Computed properties of V3Te (Pm-3m)

V3Te was built from Ti3Te (Pm-3m) by replacing Ti by V.

We optimised the atoms and lattice with plane-wave r2SCAN in our DFT code, keeping the symmetry. For comparison we relaxed it with PBEsol (our DFT code).

Computing times, on virtual CPUs of a shared AMD EPYC server
Method | k-points | One run
r2SCAN (our DFT code) | 9×9×9 | 11 s on 1 CPU
PBEsol (our DFT code) | 9×9×9 | 9.7 s on 1 CPU
r2SCAN+SOC (our DFT code) | 9×9×9 | 21 s on 1 CPU
MS0 (VASP) | 9×9×9 | not given
HISS (our DFT code) | 7×7×7 | 24 s on 2 CPUs
HSE06 (our DFT code) | 7×7×7 | 21 s on 2 CPUs
RPA@r2SCAN (VASP) | n/a | not given
PBEsol+DMFT (w2dynamics) | 16×16×16 | not given
One run is the wall time to compute the 4-atom cell from scratch, at fixed geometry with those k-points, plus any analysis of its bands, orbitals and charges, which differs between methods. The RPA's time for a cell covers about twenty starts of its program, on the primitive cell and several k-meshes, which count as one run. DMFT's k-points and times are for primitive cells, which can have fewer atoms, and one run covers its bands and all the iterations of its loop.

A machine-learned potential finds that this structure, once disturbed, distorts and gains at least 25 meV per atom. The plasma energy is the unscreened one, from the bands' slopes on the Fermi surface, which was sampled on a fine grid of its own, and not on the k-mesh. It is not the plasmon's energy, which is shifted by transitions between bands. Among metals that have been measured, Drude fits to optical data mostly come within 10% of such values for simple and noble metals. They are up to about 40% lower for transition metals and their compounds, and lower still for strongly correlated ones. The product ρλ of resistivity and mean free path follows from the Fermi surface alone, which was sampled on a fine grid of its own, and not on the k-mesh. It assumes one mean free path λ for all electrons, and gives neither ρ nor λ by itself. The smaller it is, the less resistivity a thin film's or wire's surfaces add. As a guide to real films it is rough: among metals that have been measured, fits to resistivity against thickness match it for some, and are larger for most, at times tenfold.

{"space_group": "Pm-3m (No. 221)", "abc_angstrom": [3.912, 3.912, 3.912], "angles": [90, 90, 90], "sites": [["V", "3c", 0, 0.5, 0.5], ["Te", "1a", 0, 0, 0]]}

At 0 K, PBEsol finds no imaginary vibration at the zone centre, though the machine-learned potential MACE-MPA-0 finds it unstable against strain. The RPA's numerical error is about 5 meV per atom in a crystal with a clear gap and 15 in one without, or at times three times that, so it doesn't resolve smaller differences. In RPA@r2SCAN (VASP), at the r2SCAN geometry, this crystal's formation energy from the elements is −0.017 eV/atom.

Property | Method and value
Formation energy (eV/atom) | r2SCAN gives 0.003, PBEsol gives 0.028
Volume per atom (Å³) | r2SCAN gives 14.96, PBEsol gives 14.60
Drude plasma energy (mean over directions), in eV | r2SCAN gives 4.06, PBEsol gives 4.10
Resistivity times mean free path, ρλ (mean over directions), in 10⁻¹⁶ Ω m² | r2SCAN gives 10.40, PBEsol gives 9.41

It has no band gap in r2SCAN, and the states at the Fermi level are mainly V d. It has none in HISS or HSE06 either. MS0 in the program VASP disagrees on the formation energy, giving −0.133 eV/atom. Dynamical mean-field theory (PBEsol+DMFT in w2dynamics; U = 4.9 eV and J = 0.64 eV on V d; a static U of 2 eV on Te p) describes the paramagnet at 600 K. Such results depend on U and J, and some true Mott insulators stay metals. The paramagnet is a Fermi liquid. It has a mass enhancement of 1.3 and no large unscreened d moment.